Relaxed structures: ZrFeNiSi2

In ZrFeNiSi2, every Zr atom was replaced by Ti, Nb or Hf. Each began in the structure of ZrFeNiSi2, and the atoms and the lattice relaxed within its symmetry.

ZrFeNiSi2 (I-4m2), relaxed in optPBE-vdW (VASP):
{"group": "I-4m2", "cell": {"a": 3.769, "c": 9.77}, "sites": [["Fe", "2c", 0, 0.5, 0.25], ["Ni", "2d", 0, 0.5, 0.75], ["Si", "4e", 0, 0, 0.3793], ["Zr", "2a", 0, 0, 0]]}

ZrFeNiSi2 (I-4m2), relaxed in r2SCAN+rVV10 (our DFT code):
{"group": "I-4m2", "cell": {"a": 3.724, "c": 9.656}, "sites": [["Fe", "2c", 0, 0.5, 0.25], ["Ni", "2d", 0, 0.5, 0.75], ["Si", "4e", 0, 0, 0.3784], ["Zr", "2a", 0, 0, 0]]}

ZrFeNiSi2 (I-4m2), relaxed in HSE06 (our DFT code):
{"group": "I-4m2", "cell": {"a": 3.728, "c": 9.602}, "sites": [["Fe", "2c", 0, 0.5, 0.25], ["Ni", "2d", 0, 0.5, 0.75], ["Si", "4e", 0, 0, 0.3773], ["Zr", "2a", 0, 0, 0]]}

TiFeNiSi2 (I-4m2), relaxed in PBEsol (our DFT code):
{"group": "I-4m2", "cell": {"a": 3.618, "c": 9.658}, "sites": [["Fe", "2c", 0, 0.5, 0.25], ["Ni", "2d", 0, 0.5, 0.75], ["Si", "4e", 0, 0, 0.3822], ["Ti", "2a", 0, 0, 0]]}

TiFeNiSi2 (I-4m2), relaxed in optPBE-vdW (VASP):
{"group": "I-4m2", "cell": {"a": 3.676, "c": 9.75}, "sites": [["Fe", "2c", 0, 0.5, 0.25], ["Ni", "2d", 0, 0.5, 0.75], ["Si", "4e", 0, 0, 0.3823], ["Ti", "2a", 0, 0, 0]]}

TiFeNiSi2 (I-4m2), relaxed in r2SCAN+rVV10 (our DFT code):
{"group": "I-4m2", "cell": {"a": 3.629, "c": 9.624}, "sites": [["Fe", "2c", 0, 0.5, 0.25], ["Ni", "2d", 0, 0.5, 0.75], ["Si", "4e", 0, 0, 0.3816], ["Ti", "2a", 0, 0, 0]]}

TiFeNiSi2 (I-4m2), relaxed in HSE06 (our DFT code):
{"group": "I-4m2", "cell": {"a": 3.635, "c": 9.528}, "sites": [["Fe", "2c", 0, 0.5, 0.25], ["Ni", "2d", 0, 0.5, 0.75], ["Si", "4e", 0, 0, 0.3801], ["Ti", "2a", 0, 0, 0]]}

NbFeNiSi2 (I-4m2), relaxed in PBEsol (our DFT code):
{"group": "I-4m2", "cell": {"a": 3.59, "c": 9.812}, "sites": [["Fe", "2c", 0, 0.5, 0.25], ["Nb", "2a", 0, 0, 0], ["Ni", "2d", 0, 0.5, 0.75], ["Si", "4e", 0, 0, 0.3824]]}

NbFeNiSi2 (I-4m2), relaxed in optPBE-vdW (VASP):
{"group": "I-4m2", "cell": {"a": 3.642, "c": 9.922}, "sites": [["Fe", "2c", 0, 0.5, 0.25], ["Nb", "2a", 0, 0, 0], ["Ni", "2d", 0, 0.5, 0.75], ["Si", "4e", 0, 0, 0.3827]]}

NbFeNiSi2 (I-4m2), relaxed in r2SCAN+rVV10 (our DFT code):
{"group": "I-4m2", "cell": {"a": 3.595, "c": 9.797}, "sites": [["Fe", "2c", 0, 0.5, 0.25], ["Nb", "2a", 0, 0, 0], ["Ni", "2d", 0, 0.5, 0.75], ["Si", "4e", 0, 0, 0.3821]]}

NbFeNiSi2 (I-4m2), relaxed in HSE06 (our DFT code):
{"group": "I-4m2", "cell": {"a": 3.595, "c": 9.735}, "sites": [["Fe", "2c", 0, 0.5, 0.25], ["Nb", "2a", 0, 0, 0], ["Ni", "2d", 0, 0.5, 0.75], ["Si", "4e", 0, 0, 0.3808]]}

HfFeNiSi2 (I-4m2), relaxed in optPBE-vdW (VASP):
{"group": "I-4m2", "cell": {"a": 3.753, "c": 9.712}, "sites": [["Fe", "2c", 0, 0.5, 0.25], ["Hf", "2a", 0, 0, 0], ["Ni", "2d", 0, 0.5, 0.75], ["Si", "4e", 0, 0, 0.3802]]}

HfFeNiSi2 (I-4m2), relaxed in r2SCAN+rVV10 (our DFT code):
{"group": "I-4m2", "cell": {"a": 3.703, "c": 9.606}, "sites": [["Fe", "2c", 0, 0.5, 0.25], ["Hf", "2a", 0, 0, 0], ["Ni", "2d", 0, 0.5, 0.75], ["Si", "4e", 0, 0, 0.3794]]}

NbFeNiSi2 (I-4m2), held on the lattice of ZrFeNiSi2, relaxed in r2SCAN (our DFT code):
{"group": "I-4m2", "cell": {"a": 3.732, "c": 9.675}, "sites": [["Fe", "2c", 0, 0.5, 0.25], ["Nb", "2a", 0, 0, 0], ["Ni", "2d", 0, 0.5, 0.75], ["Si", "4e", 0, 0, 0.3797]]}

NbFeNiSi2 (I-4m2), held on the lattice of ZrFeNiSi2, relaxed in PBEsol (our DFT code):
{"group": "I-4m2", "cell": {"a": 3.713, "c": 9.667}, "sites": [["Fe", "2c", 0, 0.5, 0.25], ["Nb", "2a", 0, 0, 0], ["Ni", "2d", 0, 0.5, 0.75], ["Si", "4e", 0, 0, 0.38]]}

NbFeNiSi2 (I-4m2), held on the lattice of ZrFeNiSi2, relaxed in optPBE-vdW (VASP):
{"group": "I-4m2", "cell": {"a": 3.769, "c": 9.769}, "sites": [["Fe", "2c", 0, 0.5, 0.25], ["Nb", "2a", 0, 0, 0], ["Ni", "2d", 0, 0.5, 0.75], ["Si", "4e", 0, 0, 0.3803]]}

NbFeNiSi2 (I-4m2), held on the lattice of ZrFeNiSi2, relaxed in r2SCAN+rVV10 (our DFT code):
{"group": "I-4m2", "cell": {"a": 3.724, "c": 9.656}, "sites": [["Fe", "2c", 0, 0.5, 0.25], ["Nb", "2a", 0, 0, 0], ["Ni", "2d", 0, 0.5, 0.75], ["Si", "4e", 0, 0, 0.3797]]}

NbFeNiSi2 (I-4m2), held on the lattice of ZrFeNiSi2, relaxed in HSE06 (our DFT code):
{"group": "I-4m2", "cell": {"a": 3.728, "c": 9.603}, "sites": [["Fe", "2c", 0, 0.5, 0.25], ["Nb", "2a", 0, 0, 0], ["Ni", "2d", 0, 0.5, 0.75], ["Si", "4e", 0, 0, 0.3785]]}
